Relaxed structures: Ca4GeS5

In Ca4GeS5, a fraction x of the S atoms was replaced by Te. Every composition used one cell of 10 atoms with 5 of these sites, and the atoms and the lattice relaxed.

Ca4GeS5 (I4), relaxed in HSE06 (VASP):
{"group": "I4", "cell": {"a": 8.968, "c": 5.687}, "sites": [["Ca", "8c", 0.1016, 0.3005, 0.9992], ["Ge", "2a", 0, 0, 0.4714], ["S", "2a", 0, 0, 0.0512], ["S", "8c", 0.0994, 0.2977, 0.4975]]}

Ca4GeS5 (I4), relaxed in LDA (Quantum ESPRESSO):
{"group": "I4", "cell": {"a": 8.748, "c": 5.537}, "sites": [["Ca", "8c", 0.1005, 0.2997, 0.9997], ["Ge", "2a", 0, 0, 0.4799], ["S", "2a", 0, 0, 0.036], ["S", "8c", 0.0989, 0.2969, 0.4986]]}

Ca4GeS5 (I4), relaxed in TPSS (VASP):
{"group": "I4", "cell": {"a": 8.956, "c": 5.672}, "sites": [["Ca", "8c", 0.1012, 0.2999, 0.9994], ["Ge", "2a", 0, 0, 0.4758], ["S", "2a", 0, 0, 0.0433], ["S", "8c", 0.0992, 0.2978, 0.4982]]}

Ca4GeTe2S3 (C2), relaxed in PBEsol (GPAW):
{"group": "C2", "cell": {"a": 13.055, "b": 5.981, "c": 9.246, "beta": 134.7}, "sites": [["Ca", "4c", 0.0856, 0.9959, 0.3966], ["Ca", "4c", 0.2229, 0.5013, 0.8325], ["Ge", "2a", 0, 0.5437, 0], ["S", "2a", 0, 0.9509, 0], ["S", "4c", 0.2073, 0.0039, 0.8049], ["Te", "4c", 0.0979, 0.4969, 0.3965]]}

Ca4GeTe2S3 (C2), relaxed in r2SCAN (VASP):
{"group": "C2", "cell": {"a": 13.268, "b": 6.063, "c": 9.38, "beta": 134.79}, "sites": [["Ca", "4c", 0.0873, 0.9962, 0.3998], ["Ca", "4c", 0.2224, 0.5008, 0.8324], ["Ge", "2a", 0, 0.5498, 0], ["S", "2a", 0, 0.9447, 0], ["S", "4c", 0.2042, 0.0037, 0.8039], ["Te", "4c", 0.0979, 0.4973, 0.3969]]}

Ca4GeTe2S3 (C2), relaxed in TPSS (VASP):
{"group": "C2", "cell": {"a": 13.223, "b": 6.047, "c": 9.357, "beta": 134.72}, "sites": [["Ca", "4c", 0.0864, 0.996, 0.3982], ["Ca", "4c", 0.2235, 0.5016, 0.8335], ["Ge", "2a", 0, 0.5453, 0], ["S", "2a", 0, 0.9488, 0], ["S", "4c", 0.2055, 0.0036, 0.8041], ["Te", "4c", 0.0978, 0.497, 0.3972]]}

Ca4GeTe3S2 (P1), relaxed in PBEsol (GPAW):
10
Lattice="-4.6941 4.7433 3.1253 4.6836 -4.6726 2.998 4.7469 4.7253 -3.0144" pbc="T T T"
Ca 2.746 0.737 -0.003
Te 5.586 2.057 -0.017
Te 1.977 3.818 0.021
Ca 1.089 6.826 0.041
S 4.714 4.792 2.806
Ca 3.825 -2.023 3.03
Te 2.824 0.928 3.067
Ca 1.851 3.835 3.075
S -0.896 2.828 3.151
Ge -0.039 0.215 3.377

Ca4GeTe3S2 (P1), relaxed in r2SCAN (VASP):
10
Lattice="-4.7688 4.8114 3.1465 4.7636 -4.7618 3.0599 4.8128 4.8056 -3.0683" pbc="T T T"
Ca 2.793 0.762 -0.008
Te 5.69 2.075 -0.011
Te 1.993 3.881 0.014
Ca 1.117 6.939 0.025
S 4.793 4.853 2.801
Ca 3.889 -2.051 3.066
Te 2.873 0.942 3.104
Ca 1.836 3.859 3.108
S -0.936 2.914 3.174
Ge -0.012 0.127 3.462

Ca4GeTe3S2 (P1), relaxed in LDA (Quantum ESPRESSO):
10
Lattice="-4.6359 4.6851 3.0783 4.628 -4.6159 2.9576 4.6849 4.6647 -2.9699" pbc="T T T"
Ca 2.706 0.728 -0.002
Te 5.516 2.02 -0.016
Te 1.943 3.766 0.018
Ca 1.076 6.741 0.039
S 4.65 4.728 2.783
Ca 3.776 -2 2.994
Te 2.801 0.919 3.023
Ca 1.832 3.786 3.029
S -0.885 2.801 3.101
Ge -0.036 0.214 3.322

Ca4GeTe3S2 (P1), relaxed in TPSS (VASP):
10
Lattice="-4.7527 4.803 3.1535 4.7448 -4.7379 3.0389 4.8056 4.7907 -3.0513" pbc="T T T"
Ca 2.779 0.75 -0.003
Te 5.665 2.076 -0.014
Te 1.992 3.87 0.018
Ca 1.112 6.926 0.038
S 4.778 4.853 2.824
Ca 3.875 -2.053 3.073
Te 2.87 0.941 3.101
Ca 1.857 3.871 3.107
S -0.918 2.886 3.176
Ge -0.025 0.191 3.425

Ca4GeTe4S (I4), relaxed in PBEsol (GPAW):
{"group": "I4", "cell": {"a": 9.647, "c": 6.242}, "sites": [["Ca", "8c", 0.0933, 0.2832, 0.0033], ["Ge", "2a", 0, 0, 0.441], ["S", "2a", 0, 0, 0.048], ["Te", "8c", 0.0921, 0.2929, 0.5018]]}

Ca4GeTe4S (I4), relaxed in r2SCAN (VASP):
{"group": "I4", "cell": {"a": 9.794, "c": 6.33}, "sites": [["Ca", "8c", 0.0938, 0.2844, 0.0035], ["Ge", "2a", 0, 0, 0.4357], ["S", "2a", 0, 0, 0.0527], ["Te", "8c", 0.0935, 0.2936, 0.5018]]}

Ca4GeTe4S (I4), relaxed in TPSS (VASP):
{"group": "I4", "cell": {"a": 9.773, "c": 6.317}, "sites": [["Ca", "8c", 0.0935, 0.283, 0.0033], ["Ge", "2a", 0, 0, 0.4397], ["S", "2a", 0, 0, 0.0492], ["Te", "8c", 0.0926, 0.2938, 0.5019]]}

Ca4GeTe5 (I4), relaxed in HSE06 (VASP):
{"group": "I4", "cell": {"a": 9.996, "c": 6.35}, "sites": [["Ca", "8c", 0.0989, 0.301, 0.0024], ["Ge", "2a", 0, 0, 0.4648], ["Te", "2a", 0, 0, 0.0286], ["Te", "8c", 0.0969, 0.2912, 0.5016]]}

Ca4GeTe5 (I4), relaxed in r2SCAN (VASP):
{"group": "I4", "cell": {"a": 10.014, "c": 6.357}, "sites": [["Ca", "8c", 0.0991, 0.301, 0.0027], ["Ge", "2a", 0, 0, 0.4643], ["Te", "2a", 0, 0, 0.0272], ["Te", "8c", 0.0971, 0.292, 0.5018]]}

Ca4GeTe5 (I4), relaxed in LDA (Quantum ESPRESSO):
{"group": "I4", "cell": {"a": 9.743, "c": 6.158}, "sites": [["Ca", "8c", 0.098, 0.3011, 0.003], ["Ge", "2a", 0, 0, 0.4733], ["Te", "2a", 0, 0, 0.015], ["Te", "8c", 0.0974, 0.2912, 0.5023]]}

Ca4GeTe5 (I4), relaxed in TPSS (VASP):
{"group": "I4", "cell": {"a": 9.997, "c": 6.326}, "sites": [["Ca", "8c", 0.0986, 0.3009, 0.0027], ["Ge", "2a", 0, 0, 0.4692], ["Te", "2a", 0, 0, 0.0214], ["Te", "8c", 0.097, 0.2914, 0.502]]}
